HfZr3Cr2N6 (P-3m1)

HfZr3Cr2N6 was derived from HfZr3Mo2N6 (P-3m1; itself made from MoN by substitution) by replacing Mo by Cr.

Method
The geometry is from PBEsol (Quantum ESPRESSO, 50 Ry cutoff) under symmetry constraints. Values from the machine-learned potential MACE-MPA-0 and PBE (VASP) follow a separate relaxation.

Computing times, on virtual CPUs of a shared server
Method | k-points | One run
PBEsol (Quantum ESPRESSO) | 12×12×2 | 12 min on 8 CPUs
PBE (VASP) | 12×12×2 | not given
MACE-MPA-0 | n/a | under 1 s on 1 CPU
One run is the wall time to compute the 12-atom cell from scratch, at fixed geometry with those k-points, plus any analysis of its bands, orbitals and charges, which differs between methods.

The density of states is a broadened average over interpolated bands, and can be 20% or more from the value at the Fermi level itself. The spins were started parallel, and another order may lie lower.

Structure
The crystal is trigonal (P-3m1). Its primitive cell in POSCAR format:
HfZr3Cr2N6
1.0
0 -2.6541 1.5324
0 2.6541 1.5324
-16.2114 0 0
N Zr Cr Hf
6 3 2 1
Direct
0.6667 0.3333 0.084
0.3333 0.6667 0.2651
0.6667 0.3333 0.4099
0.3333 0.6667 0.5901
0.6667 0.3333 0.7349
0.3333 0.6667 0.916
0 0 0.1768
0 0 0.5
0 0 0.8232
0 0 0.3383
0 0 0.6617
0 0 0

Properties
Property | PBEsol | MACE-MPA-0 | PBE
Formation energy (eV/atom) | −1.185 | −1.003 | −1.028
Spin moment per atom (μB) | 0.39 | n/a | 0.41
Volume per atom (Å³) | 10.99 | 11.37 | 11.39
Bulk modulus (GPa) | n/a | 202 | n/a
Density of states within 0.4 eV of E_F (states/eV per atom) | 0.40 | n/a | 0.36

It has no band gap in PBEsol, and the states at the Fermi level are mainly Cr d and Zr d.

Stability
At 0 K, MACE-MPA-0 finds no imaginary vibration in a supercell of 48 atoms.